Relaxed structures: SrF2

Films of SrF2 with (311) faces were cut to different thicknesses. Each has the bulk's composition, and bare surfaces. The in-plane lattice was held at the bulk's, and all atoms relaxed.

The (311) surface of SrF2 (Fm-3m), 5.3 Å film, relaxed in PBE:
9
Lattice="4.1416 0 0 -2.0708 6.8681 0 0 0 17.415" pbc="T T F"
F 2.071 0.813 6.707
Sr 2.071 3.043 7.076
F 2.071 5.339 7.576
F 0 3.443 8.026
Sr 0 6.244 8.707
F 2.071 2.177 9.389
F 0 0.28 9.839
Sr 0 2.576 10.338
F 0 4.807 10.708

The (311) surface of SrF2 (Fm-3m), 8.8 Å film, relaxed in PBE:
15
Lattice="4.1416 0 0 -2.0708 6.8681 0 0 0 20.9469" pbc="T T F"
F 2.071 0.822 6.594
Sr 2.071 3.032 7.138
F 2.071 5.384 7.585
F 0 3.523 8.111
Sr 0 6.277 8.612
F 2.071 1.891 9.223
F 0 0.054 10.111
Sr 0 2.497 10.473
F 0 4.941 10.836
F 2.071 3.104 11.724
Sr 2.071 5.586 12.335
F 0 1.472 12.836
F 0 6.479 13.362
Sr 2.071 1.963 13.809
F 2.071 4.173 14.353
